Relaxed structures: HfIrSb

In HfIrSb, one Hf atom in 16 was replaced by Y or Nb. All runs used one cell of 48 atoms, in which the atoms and the lattice relaxed.

HfIrSb (F-43m), relaxed in r2SCAN+D3(BJ):
{"group": "F-43m", "cell": {"a": 6.275}, "sites": [["Hf", "4a", 0, 0, 0], ["Ir", "4c", 0.25, 0.25, 0.25], ["Sb", "4b", 0, 0, 0.5]]}

Y substituting for Hf in HfIrSb (F-43m), 1 in 16, relaxed in r2SCAN:
{"group": "I-43m", "cell": {"a": 12.632}, "sites": [["Hf", "6b", 0, 0, 0.5], ["Hf", "24g", 0.0012, 0.2505, 0.7495], ["Ir", "8c", 0.1303, 0.1303, 0.8697], ["Ir", "24g", 0.1245, 0.1245, 0.3754], ["Sb", "8c", 0.2478, 0.2478, 0.2478], ["Sb", "12d", 0, 0.25, 0.5], ["Sb", "12e", 0, 0, 0.2506], ["Y", "2a", 0, 0, 0]]}

Y substituting for Hf in HfIrSb (F-43m), 1 in 16, relaxed in PBEsol:
{"group": "I-43m", "cell": {"a": 12.566}, "sites": [["Hf", "6b", 0, 0, 0.5], ["Hf", "24g", 0.0011, 0.2504, 0.7496], ["Ir", "8c", 0.13, 0.13, 0.87], ["Ir", "24g", 0.1246, 0.1246, 0.3753], ["Sb", "8c", 0.2478, 0.2478, 0.2478], ["Sb", "12d", 0, 0.25, 0.5], ["Sb", "12e", 0, 0, 0.2503], ["Y", "2a", 0, 0, 0]]}

Y substituting for Hf in HfIrSb (F-43m), 1 in 16, relaxed in r2SCAN+D3(BJ):
{"group": "I-43m", "cell": {"a": 12.581}, "sites": [["Hf", "6b", 0, 0, 0.5], ["Hf", "24g", 0.0011, 0.2504, 0.7496], ["Ir", "8c", 0.1301, 0.1301, 0.8699], ["Ir", "24g", 0.1246, 0.1246, 0.3754], ["Sb", "8c", 0.2478, 0.2478, 0.2478], ["Sb", "12d", 0, 0.25, 0.5], ["Sb", "12e", 0, 0, 0.2505], ["Y", "2a", 0, 0, 0]]}

Nb substituting for Hf in HfIrSb (F-43m), 1 in 16, spin-polarized, relaxed in r2SCAN:
{"group": "I-43m", "cell": {"a": 12.594}, "sites": [["Hf", "6b", 0, 0, 0.5], ["Hf", "24g", 0.0004, 0.2497, 0.2497], ["Ir", "8c", 0.1233, 0.1233, 0.8767], ["Ir", "24g", 0.1251, 0.3747, 0.6253], ["Nb", "2a", 0, 0, 0], ["Sb", "8c", 0.249, 0.249, 0.751], ["Sb", "12d", 0, 0.25, 0.5], ["Sb", "12e", 0, 0, 0.2499]]}

Nb substituting for Hf in HfIrSb (F-43m), 1 in 16, spin-polarized, relaxed in PBEsol:
{"group": "I-43m", "cell": {"a": 12.529}, "sites": [["Hf", "6b", 0, 0, 0.5], ["Hf", "24g", 0.0005, 0.2497, 0.2497], ["Ir", "8c", 0.1229, 0.1229, 0.8771], ["Ir", "24g", 0.1251, 0.3747, 0.6253], ["Nb", "2a", 0, 0, 0], ["Sb", "8c", 0.2488, 0.2488, 0.7512], ["Sb", "12d", 0, 0.25, 0.5], ["Sb", "12e", 0, 0, 0.2501]]}

Nb substituting for Hf in HfIrSb (F-43m), 1 in 16, spin-polarized, relaxed in r2SCAN+D3(BJ):
{"group": "I-43m", "cell": {"a": 12.543}, "sites": [["Hf", "6b", 0, 0, 0.5], ["Hf", "24g", 0.0004, 0.2497, 0.2497], ["Ir", "8c", 0.1233, 0.1233, 0.8767], ["Ir", "24g", 0.1251, 0.3747, 0.6253], ["Nb", "2a", 0, 0, 0], ["Sb", "8c", 0.249, 0.249, 0.751], ["Sb", "12d", 0, 0.25, 0.5], ["Sb", "12e", 0, 0, 0.25]]}
